Relaxed structures: Zr2N2Se

Hydrostatic pressure was applied to Zr2N2Se. The atoms and the lattice relaxed at each pressure.

Zr2N2Se (P63/mmc), relaxed in LDA (our DFT code):
{"group": "P6_3/mmc", "cell": {"a": 3.603, "c": 13.022}, "sites": [["N", "4f", "1/3", "2/3", 0.5665], ["Se", "2b", 0, 0, 0.25], ["Zr", "4f", "1/3", "2/3", 0.0989]]}

Zr2N2Se (P63/mmc), at 4 GPa, relaxed in HSE06 (our DFT code):
{"group": "P6_3/mmc", "cell": {"a": 3.612, "c": 13.081}, "sites": [["N", "4f", "1/3", "2/3", 0.5663], ["Se", "2b", 0, 0, 0.25], ["Zr", "4f", "1/3", "2/3", 0.0987]]}

Zr2N2Se (P63/mmc), at 4 GPa, relaxed in PBEsol (Quantum ESPRESSO):
{"group": "P6_3/mmc", "cell": {"a": 3.6, "c": 13.003}, "sites": [["N", "4f", "1/3", "2/3", 0.5668], ["Se", "2b", 0, 0, 0.25], ["Zr", "4f", "1/3", "2/3", 0.0993]]}

Zr2N2Se (P63/mmc), at 4 GPa, relaxed in r2SCAN (our DFT code):
{"group": "P6_3/mmc", "cell": {"a": 3.626, "c": 13.139}, "sites": [["N", "4f", "1/3", "2/3", 0.5662], ["Se", "2b", 0, 0, 0.25], ["Zr", "4f", "1/3", "2/3", 0.0989]]}

Zr2N2Se (P63/mmc), at 4 GPa, relaxed in LDA (our DFT code):
{"group": "P6_3/mmc", "cell": {"a": 3.579, "c": 12.905}, "sites": [["N", "4f", "1/3", "2/3", 0.5669], ["Se", "2b", 0, 0, 0.25], ["Zr", "4f", "1/3", "2/3", 0.0996]]}

Zr2N2Se (P63/mmc), at 4 GPa, relaxed in HISS (our DFT code):
{"group": "P6_3/mmc", "cell": {"a": 3.605, "c": 13.075}, "sites": [["N", "4f", "1/3", "2/3", 0.566], ["Se", "2b", 0, 0, 0.25], ["Zr", "4f", "1/3", "2/3", 0.0987]]}

Zr2N2Se (P63/mmc), at 8 GPa, relaxed in HSE06 (our DFT code):
{"group": "P6_3/mmc", "cell": {"a": 3.589, "c": 12.977}, "sites": [["N", "4f", "1/3", "2/3", 0.5666], ["Se", "2b", 0, 0, 0.25], ["Zr", "4f", "1/3", "2/3", 0.0993]]}

Zr2N2Se (P63/mmc), at 8 GPa, relaxed in PBEsol (Quantum ESPRESSO):
{"group": "P6_3/mmc", "cell": {"a": 3.578, "c": 12.886}, "sites": [["N", "4f", "1/3", "2/3", 0.5672], ["Se", "2b", 0, 0, 0.25], ["Zr", "4f", "1/3", "2/3", 0.0999]]}

Zr2N2Se (P63/mmc), at 8 GPa, relaxed in r2SCAN (our DFT code):
{"group": "P6_3/mmc", "cell": {"a": 3.602, "c": 13.028}, "sites": [["N", "4f", "1/3", "2/3", 0.5666], ["Se", "2b", 0, 0, 0.25], ["Zr", "4f", "1/3", "2/3", 0.0995]]}

Zr2N2Se (P63/mmc), at 8 GPa, relaxed in LDA (our DFT code):
{"group": "P6_3/mmc", "cell": {"a": 3.558, "c": 12.799}, "sites": [["N", "4f", "1/3", "2/3", 0.5672], ["Se", "2b", 0, 0, 0.25], ["Zr", "4f", "1/3", "2/3", 0.1001]]}

Zr2N2Se (P63/mmc), at 8 GPa, relaxed in HISS (our DFT code):
{"group": "P6_3/mmc", "cell": {"a": 3.583, "c": 12.974}, "sites": [["N", "4f", "1/3", "2/3", 0.5664], ["Se", "2b", 0, 0, 0.25], ["Zr", "4f", "1/3", "2/3", 0.0992]]}

Zr2N2Se (P63/mmc), at 12 GPa, relaxed in HSE06 (our DFT code):
{"group": "P6_3/mmc", "cell": {"a": 3.568, "c": 12.877}, "sites": [["N", "4f", "1/3", "2/3", 0.5669], ["Se", "2b", 0, 0, 0.25], ["Zr", "4f", "1/3", "2/3", 0.0999]]}

Zr2N2Se (P63/mmc), at 12 GPa, relaxed in PBEsol (Quantum ESPRESSO):
{"group": "P6_3/mmc", "cell": {"a": 3.557, "c": 12.786}, "sites": [["N", "4f", "1/3", "2/3", 0.5674], ["Se", "2b", 0, 0, 0.25], ["Zr", "4f", "1/3", "2/3", 0.1005]]}

Zr2N2Se (P63/mmc), at 12 GPa, relaxed in r2SCAN (our DFT code):
{"group": "P6_3/mmc", "cell": {"a": 3.581, "c": 12.927}, "sites": [["N", "4f", "1/3", "2/3", 0.5669], ["Se", "2b", 0, 0, 0.25], ["Zr", "4f", "1/3", "2/3", 0.1001]]}

Zr2N2Se (P63/mmc), at 12 GPa, relaxed in LDA (our DFT code):
{"group": "P6_3/mmc", "cell": {"a": 3.538, "c": 12.702}, "sites": [["N", "4f", "1/3", "2/3", 0.5674], ["Se", "2b", 0, 0, 0.25], ["Zr", "4f", "1/3", "2/3", 0.1007]]}

Zr2N2Se (P63/mmc), at 12 GPa, relaxed in HISS (our DFT code):
{"group": "P6_3/mmc", "cell": {"a": 3.562, "c": 12.879}, "sites": [["N", "4f", "1/3", "2/3", 0.5667], ["Se", "2b", 0, 0, 0.25], ["Zr", "4f", "1/3", "2/3", 0.0998]]}
